Relaxed structures: La6BiSb3Te2

In La6BiSb3Te2, one La atom in 18 (next to 1 Bi, 3 Sb and 2 Te) was replaced by K, Y or Ba. All runs used one cell of 36 atoms, in which the atoms and the lattice relaxed.

La6BiSb3Te2 (P-1), relaxed in r2SCAN:
{"group": "P-1", "cell": {"a": 4.636, "b": 9.275, "c": 10.368, "alpha": 102.98, "beta": 102.88, "gamma": 90.0}, "sites": [["Bi", "1a", 0, 0, 0], ["La", "2i", 0.1643, 0.5885, 0.3286], ["La", "2i", 0.1677, 0.0775, 0.3353], ["La", "2i", 0.4984, 0.2521, 0.9965], ["Sb", "1c", 0, 0.5, 0], ["Sb", "2i", 0.3327, 0.1675, 0.6653], ["Te", "2i", 0.3326, 0.6654, 0.6651]]}

La6BiSb3Te2 (P-1), relaxed in PBEsol:
{"group": "P-1", "cell": {"a": 4.564, "b": 9.124, "c": 10.198, "alpha": 77.08, "beta": 77.13, "gamma": 90.0}, "sites": [["Bi", "1a", 0, 0, 0], ["La", "2i", 0.165, 0.5872, 0.6701], ["La", "2i", 0.1679, 0.0789, 0.6641], ["La", "2i", 0.4988, 0.2528, 0.0026], ["Sb", "1c", 0, 0.5, 0], ["Sb", "2i", 0.333, 0.1675, 0.3341], ["Te", "2i", 0.3328, 0.666, 0.3344]]}

La6BiSb3Te2 (P-1), relaxed in HSE06:
{"group": "P-1", "cell": {"a": 4.614, "b": 9.23, "c": 10.318, "alpha": 77.02, "beta": 77.13, "gamma": 89.99}, "sites": [["Bi", "1a", 0, 0, 0], ["La", "2i", 0.1643, 0.5886, 0.6714], ["La", "2i", 0.1677, 0.0775, 0.6646], ["La", "2i", 0.4984, 0.2521, 0.0034], ["Sb", "1c", 0, 0.5, 0], ["Sb", "2i", 0.3328, 0.1674, 0.3346], ["Te", "2i", 0.3325, 0.6654, 0.3349]]}

K substituting for La (next to 1 Bi, 3 Sb and 2 Te) in La6BiSb3Te2 (P-1), 1 in 18, relaxed in r2SCAN:
36
Lattice="-2.1523 -4.652 9.0565 -7.9941 -2.3257 -9.0569 10.148 -6.9801 -0.0002" pbc="T T T"
Sb -1.612 -6.974 -7.538
La 1.572 -6.99 -6.795
Te -5.33 -4.738 -5.955
La -2.066 -4.637 -5.344
Sb 1.076 -9.305 -4.536
Sb 1.072 -4.657 -4.53
La 4.228 -9.286 -3.774
La -5.932 -6.99 -3.666
Te -2.678 -6.979 -3.027
Te -2.675 -2.329 -3.038
La 0.592 -11.643 -2.268
La 0.57 -6.979 -2.291
Sb -6.371 -4.574 -1.583
Sb 3.737 -6.982 -1.526
La -3.249 -9.292 -0.689
La 6.878 -6.977 -0.715
La -3.251 -4.668 -0.689
Bi 0.005 -9.307 -0.006
Bi 10.05 -6.98 -0.024
Bi 0.002 -4.65 -0.005
La 3.243 -9.319 0.68
La 3.233 -4.642 0.697
K -6.934 -6.98 0.76
Sb 6.387 -9.31 1.515
Sb -3.658 -6.978 1.545
La -0.539 -6.979 2.29
La -0.574 -2.313 2.267
Te 2.697 -6.975 3.031
Te 2.674 -11.56 3.068
La 5.93 -6.982 3.725
La -4.209 -4.664 3.711
Sb -1.069 -4.648 4.533
La 2.07 -9.31 5.323
Te 5.326 -9.302 6.02
La -1.563 -6.969 6.793
Sb 1.619 -7.049 7.503

K substituting for La (next to 1 Bi, 3 Sb and 2 Te) in La6BiSb3Te2 (P-1), 1 in 18, relaxed in PBEsol:
36
Lattice="-2.1142 -4.5793 8.9045 -7.8645 -2.2898 -8.9079 9.9804 -6.8716 0.0023" pbc="T T T"
Sb -1.581 -6.867 -7.412
La 1.553 -6.878 -6.672
Te -5.245 -4.66 -5.865
La -2.047 -4.568 -5.242
Sb 1.059 -9.16 -4.46
Sb 1.054 -4.584 -4.455
La 4.173 -9.141 -3.72
La -5.822 -6.886 -3.62
Te -2.633 -6.87 -2.974
Te -2.628 -2.293 -2.982
La 0.552 -6.87 -2.26
La 0.573 -11.459 -2.241
Sb -6.272 -4.506 -1.556
Sb 3.671 -6.873 -1.502
La -3.195 -9.149 -0.692
La 6.762 -6.869 -0.714
La -3.198 -4.593 -0.693
Bi 0.005 -9.162 -0.007
Bi 9.891 -6.872 -0.02
Bi 0.002 -4.578 -0.005
La 3.192 -9.168 0.682
K -6.815 -6.87 0.746
La 3.182 -4.575 0.702
Sb 6.288 -9.164 1.491
Sb -3.602 -6.869 1.517
La -0.556 -2.281 2.239
La -0.524 -6.87 2.257
Te 2.629 -11.382 3.008
Te 2.65 -6.867 2.979
La 5.82 -6.873 3.677
La -4.154 -4.588 3.662
Sb -1.051 -4.577 4.456
La 2.052 -9.162 5.226
Te 5.242 -9.157 5.927
La -1.545 -6.863 6.668
Sb 1.587 -6.936 7.385

K substituting for La (next to 1 Bi, 3 Sb and 2 Te) in La6BiSb3Te2 (P-1), 1 in 18, relaxed in HSE06:
36
Lattice="-2.1438 -4.6299 9.0155 -7.9549 -2.3143 -9.0138 10.1008 -6.9475 -0.0021" pbc="T T T"
Sb -1.601 -6.941 -7.504
La 1.566 -6.957 -6.765
Te -5.304 -4.718 -5.924
La -2.053 -4.615 -5.321
Sb 1.072 -9.261 -4.515
Sb 1.068 -4.635 -4.51
La 4.209 -9.243 -3.757
La -5.903 -6.957 -3.646
Te -2.664 -6.945 -3.014
Te -2.661 -2.318 -3.024
La 0.588 -11.587 -2.26
La 0.566 -6.946 -2.282
Sb -6.343 -4.555 -1.571
Sb 3.72 -6.95 -1.52
La -3.232 -9.249 -0.686
La 6.846 -6.944 -0.713
La -3.235 -4.645 -0.686
Bi 0.005 -9.263 -0.007
Bi 10.01 -6.947 -0.025
Bi 0.003 -4.628 -0.005
La 3.23 -9.273 0.675
La 3.219 -4.623 0.693
K -6.901 -6.946 0.763
Sb 6.359 -9.266 1.505
Sb -3.645 -6.945 1.536
La -0.536 -6.947 2.279
La -0.572 -2.301 2.256
Te 2.683 -6.942 3.018
Te 2.661 -11.503 3.055
La 5.9 -6.95 3.705
La -4.189 -4.641 3.693
Sb -1.064 -4.627 4.511
La 2.06 -9.264 5.3
Te 5.301 -9.259 5.991
La -1.558 -6.937 6.761
Sb 1.608 -7.011 7.475

Y substituting for La (next to 1 Bi, 3 Sb and 2 Te) in La6BiSb3Te2 (P-1), 1 in 18, relaxed in r2SCAN:
36
Lattice="-2.1378 -4.6243 9.0018 -7.942 -2.3163 -9.0048 10.0753 -6.9341 0.001" pbc="T T T"
Sb -1.59 -6.938 -7.497
La 1.57 -6.941 -6.728
Te -5.27 -4.56 -6.053
La -2.066 -4.624 -5.302
Sb 1.066 -9.253 -4.496
Sb 1.066 -4.623 -4.501
La 4.187 -9.271 -3.682
La -5.887 -6.922 -3.725
Te -2.663 -6.935 -3.015
Te -2.659 -2.315 -3.007
La 0.572 -11.568 -2.265
La 0.578 -6.938 -2.266
Sb 3.747 -6.938 -1.499
Sb -6.362 -4.676 -1.462
La -3.224 -9.246 -0.702
La 6.899 -6.936 -0.687
La -3.222 -4.63 -0.698
Bi -0.008 -9.25 0.002
Bi -9.996 -6.941 0.021
Bi -0.004 -4.624 0
La 3.208 -9.258 0.709
Y -6.848 -6.942 0.653
La 3.215 -4.613 0.696
Sb 6.347 -9.248 1.51
Sb -3.816 -6.938 1.486
La -0.614 -6.936 2.26
La -0.567 -2.309 2.271
Te 2.665 -11.631 2.969
Te 2.639 -6.933 3.007
La 5.878 -6.934 3.706
La -4.206 -4.629 3.704
Sb -1.075 -4.623 4.497
La 2.051 -9.243 5.302
Te 5.276 -9.249 5.994
La -1.561 -6.932 6.735
Sb 1.583 -6.885 7.522

Y substituting for La (next to 1 Bi, 3 Sb and 2 Te) in La6BiSb3Te2 (P-1), 1 in 18, relaxed in PBEsol:
36
Lattice="-2.0976 -4.5524 8.8553 -7.8184 -2.2821 -8.8653 9.9102 -6.8262 0.0069" pbc="T T T"
Sb -1.565 -6.831 -7.377
La 1.546 -6.835 -6.613
Te -5.192 -4.49 -5.965
La -2.052 -4.553 -5.207
Sb 1.043 -9.111 -4.424
Sb 1.044 -4.553 -4.428
La -5.777 -6.812 -3.686
La 4.129 -9.131 -3.629
Te -2.617 -6.829 -2.963
Te -2.614 -2.281 -2.955
La 0.553 -11.389 -2.235
La 0.561 -6.832 -2.235
Sb 3.681 -6.832 -1.471
Sb -6.264 -4.605 -1.444
La -3.174 -9.103 -0.706
La 6.787 -6.829 -0.682
La -3.172 -4.559 -0.701
Bi -0.008 -9.109 0.002
Bi -9.835 -6.835 0.013
Bi -0.003 -4.552 -0.001
La 3.158 -9.117 0.712
Y -6.734 -6.837 0.654
La 3.166 -4.539 0.696
Sb 6.247 -9.106 1.491
Sb -3.746 -6.832 1.461
La -0.6 -6.828 2.228
La -0.551 -2.273 2.24
Te 2.618 -11.453 2.921
Te 2.592 -6.825 2.952
La 5.766 -6.825 3.661
La -4.15 -4.559 3.653
Sb -1.055 -4.551 4.424
La 2.035 -9.101 5.204
Te 5.197 -9.105 5.905
La -1.538 -6.825 6.618
Sb 1.558 -6.778 7.394

Y substituting for La (next to 1 Bi, 3 Sb and 2 Te) in La6BiSb3Te2 (P-1), 1 in 18, relaxed in HSE06:
36
Lattice="-2.1272 -4.6014 8.9567 -7.904 -2.307 -8.9611 10.0254 -6.8999 0.001" pbc="T T T"
Sb -1.583 -6.905 -7.461
La 1.561 -6.907 -6.696
Te -5.246 -4.538 -6.024
La -2.056 -4.604 -5.276
Sb 1.059 -9.209 -4.475
Sb 1.06 -4.602 -4.479
La 4.165 -9.226 -3.662
La -5.86 -6.89 -3.709
Te -2.651 -6.903 -3.001
Te -2.647 -2.305 -2.993
La 0.566 -11.512 -2.256
La 0.574 -6.906 -2.255
Sb 3.727 -6.905 -1.492
Sb -6.332 -4.655 -1.456
La -3.208 -9.203 -0.701
La 6.865 -6.903 -0.683
La -3.206 -4.606 -0.696
Bi -0.008 -9.206 0.001
Bi -9.946 -6.909 0.02
Bi -0.004 -4.602 0
Y -6.816 -6.911 0.65
La 3.192 -9.212 0.705
La 3.2 -4.592 0.692
Sb 6.316 -9.203 1.502
Sb -3.798 -6.905 1.478
La -0.611 -6.902 2.248
La -0.565 -2.299 2.26
Te 2.651 -11.576 2.954
Te 2.626 -6.9 2.992
La 5.848 -6.899 3.686
La -4.184 -4.607 3.685
Sb -1.069 -4.601 4.475
La 2.04 -9.198 5.276
Te 5.249 -9.203 5.963
La -1.556 -6.899 6.7
Sb 1.575 -6.852 7.483

Ba substituting for La (next to 1 Bi, 3 Sb and 2 Te) in La6BiSb3Te2 (P-1), 1 in 18, relaxed in r2SCAN:
36
Lattice="-2.1536 -4.6547 9.0634 -8.001 -2.3291 -9.0653 10.1549 -6.9842 0" pbc="T T T"
Sb -1.615 -6.982 -7.546
La 1.56 -6.985 -6.794
Te -5.336 -4.744 -5.954
La -2.057 -4.654 -5.337
Sb 1.077 -9.31 -4.542
Sb 1.077 -4.66 -4.534
La 4.227 -9.282 -3.763
La -5.934 -7.009 -3.69
Te -2.68 -6.987 -3.03
Te -2.681 -2.328 -3.042
La 0.581 -11.64 -2.287
La 0.568 -6.984 -2.293
Sb -6.376 -4.581 -1.588
Sb 3.733 -6.982 -1.531
La -3.235 -9.312 -0.697
La 6.868 -6.983 -0.716
La -3.237 -4.658 -0.7
Bi 0.007 -9.313 -0.006
Bi 10.04 -6.984 -0.03
Bi 0.004 -4.655 -0.002
La 3.245 -9.305 0.682
La 3.236 -4.666 0.7
Ba -6.937 -6.984 0.751
Sb 6.39 -9.314 1.514
Sb -3.648 -6.983 1.546
La -0.529 -6.984 2.294
La -0.589 -2.325 2.278
Te 2.703 -6.985 3.038
Te 2.672 -11.554 3.077
La 5.937 -6.986 3.727
La -4.203 -4.656 3.726
Sb -1.067 -4.655 4.538
La 2.071 -9.315 5.33
Te 5.326 -9.308 6.026
La -1.579 -6.985 6.782
Sb 1.619 -7.058 7.508

Ba substituting for La (next to 1 Bi, 3 Sb and 2 Te) in La6BiSb3Te2 (P-1), 1 in 18, relaxed in PBEsol:
36
Lattice="-2.1142 -4.5821 8.9114 -7.8716 -2.2945 -8.9182 9.9845 -6.8747 0.0039" pbc="T T T"
Sb -1.586 -6.876 -7.421
La 1.541 -6.875 -6.673
Te -5.252 -4.67 -5.864
La -2.042 -4.584 -5.237
Sb 1.058 -9.166 -4.466
Sb 1.058 -4.587 -4.458
La 4.171 -9.137 -3.713
La -5.823 -6.905 -3.641
Te -2.636 -6.879 -2.977
Te -2.635 -2.292 -2.987
La 0.561 -11.459 -2.257
La 0.548 -6.876 -2.263
Sb -6.277 -4.512 -1.565
Sb 3.663 -6.873 -1.507
La -3.186 -9.169 -0.7
La 6.748 -6.873 -0.716
La -3.187 -4.585 -0.704
Bi 0.006 -9.168 -0.007
Bi 9.875 -6.874 -0.025
Bi 0.003 -4.584 -0.002
La 3.193 -9.158 0.684
Ba -6.818 -6.876 0.739
La 3.184 -4.596 0.706
Sb 6.29 -9.167 1.491
Sb -3.588 -6.875 1.517
La -0.568 -2.291 2.247
La -0.513 -6.876 2.262
Te 2.625 -11.374 3.017
Te 2.657 -6.877 2.986
La 5.826 -6.877 3.681
La -4.149 -4.582 3.673
Sb -1.048 -4.584 4.461
La 2.053 -9.167 5.232
Te 5.24 -9.163 5.934
La -1.558 -6.877 6.661
Sb 1.586 -6.947 7.39

Ba substituting for La (next to 1 Bi, 3 Sb and 2 Te) in La6BiSb3Te2 (P-1), 1 in 18, relaxed in HSE06:
36
Lattice="-2.1434 -4.6325 9.0188 -7.9605 -2.3184 -9.0203 10.1042 -6.9515 -0.001" pbc="T T T"
Sb -1.605 -6.95 -7.51
La 1.554 -6.953 -6.761
Te -5.308 -4.723 -5.924
La -2.045 -4.632 -5.312
Sb 1.072 -9.267 -4.52
Sb 1.073 -4.638 -4.512
La 4.208 -9.238 -3.743
La -5.904 -6.976 -3.67
Te -2.666 -6.954 -3.017
Te -2.667 -2.318 -3.027
La 0.576 -11.586 -2.276
La 0.564 -6.951 -2.283
Sb -6.347 -4.564 -1.577
Sb 3.714 -6.95 -1.524
La -3.22 -9.269 -0.694
La 6.834 -6.95 -0.714
La -3.222 -4.635 -0.697
Bi 0.006 -9.269 -0.007
Bi 9.995 -6.951 -0.031
Bi 0.004 -4.634 -0.002
La 3.231 -9.261 0.678
La 3.22 -4.645 0.696
Ba -6.902 -6.951 0.752
Sb 6.36 -9.27 1.505
Sb -3.634 -6.95 1.536
La -0.525 -6.951 2.281
La -0.585 -2.314 2.266
Te 2.689 -6.952 3.024
Te 2.658 -11.5 3.06
La 5.906 -6.954 3.707
La -4.182 -4.634 3.706
Sb -1.062 -4.633 4.514
La 2.062 -9.27 5.305
Te 5.299 -9.265 5.996
La -1.573 -6.953 6.747
Sb 1.608 -7.02 7.477
